Relaxed structures: SnPtSSe3

In SnPtSSe3, every Sn atom was replaced by Ti, Zr or Hf. Each began in the structure of SnPtSSe3, and the atoms and the lattice relaxed within its symmetry.

SnPtSSe3 (P3m1), relaxed in rev-vdW-DF2 (CP2K):
{"group": "P3m1", "cell": {"a": 3.815, "c": 11.003}, "sites": [["Pt", "1a", 0, 0, 0.5071], ["S", "1b", "1/3", "2/3", 0.853], ["Se", "1b", "1/3", "2/3", 0.3896], ["Se", "1c", "2/3", "1/3", 0.1375], ["Se", "1c", "2/3", "1/3", 0.6241], ["Sn", "1a", 0, 0, 0.9887]]}

TiPtSSe3 (P3m1), relaxed in rev-vdW-DF2 (CP2K):
{"group": "P3m1", "cell": {"a": 3.636, "c": 11.246}, "sites": [["Pt", "1a", 0, 0, 0.502], ["S", "1b", "1/3", "2/3", 0.8754], ["Se", "1b", "1/3", "2/3", 0.3788], ["Se", "1c", "2/3", "1/3", 0.128], ["Se", "1c", "2/3", "1/3", 0.6259], ["Ti", "1a", 0, 0, 0.9898]]}

ZrPtSSe3 (P3m1), relaxed in PBE+D3(BJ) (VASP):
{"group": "P3m1", "cell": {"a": 3.704, "c": 11.024}, "sites": [["Pt", "1a", 0, 0, 0.5009], ["S", "1b", "1/3", "2/3", 0.864], ["Se", "1b", "1/3", "2/3", 0.3819], ["Se", "1c", "2/3", "1/3", 0.1411], ["Se", "1c", "2/3", "1/3", 0.6202], ["Zr", "1a", 0, 0, 0.9919]]}

ZrPtSSe3 (P3m1), relaxed in rev-vdW-DF2 (CP2K):
{"group": "P3m1", "cell": {"a": 3.736, "c": 11.45}, "sites": [["Pt", "1a", 0, 0, 0.5022], ["S", "1b", "1/3", "2/3", 0.8675], ["Se", "1b", "1/3", "2/3", 0.386], ["Se", "1c", "2/3", "1/3", 0.1349], ["Se", "1c", "2/3", "1/3", 0.6187], ["Zr", "1a", 0, 0, 0.9908]]}

HfPtSSe3 (P3m1), relaxed in rev-vdW-DF2 (CP2K):
{"group": "P3m1", "cell": {"a": 3.716, "c": 11.607}, "sites": [["Hf", "1a", 0, 0, 0.9901], ["Pt", "1a", 0, 0, 0.5031], ["S", "1b", "1/3", "2/3", 0.8708], ["Se", "1b", "1/3", "2/3", 0.3873], ["Se", "1c", "2/3", "1/3", 0.1297], ["Se", "1c", "2/3", "1/3", 0.6189]]}

TiPtSSe3 (P3m1), held on the lattice of SnPtSSe3, relaxed in PBE+D3(BJ) (VASP):
{"group": "P3m1", "cell": {"a": 3.77, "c": 10.675}, "sites": [["Pt", "1a", 0, 0, 0.4987], ["S", "1b", "1/3", "2/3", 0.8796], ["Se", "1b", "1/3", "2/3", 0.3786], ["Se", "1c", "2/3", "1/3", 0.132], ["Se", "1c", "2/3", "1/3", 0.6195], ["Ti", "1a", 0, 0, 0.9916]]}

TiPtSSe3 (P3m1), held on the lattice of SnPtSSe3, relaxed in rev-vdW-DF2 (CP2K):
{"group": "P3m1", "cell": {"a": 3.815, "c": 11.006}, "sites": [["Pt", "1a", 0, 0, 0.5003], ["S", "1b", "1/3", "2/3", 0.8818], ["Se", "1b", "1/3", "2/3", 0.3829], ["Se", "1c", "2/3", "1/3", 0.1264], ["Se", "1c", "2/3", "1/3", 0.6185], ["Ti", "1a", 0, 0, 0.9901]]}
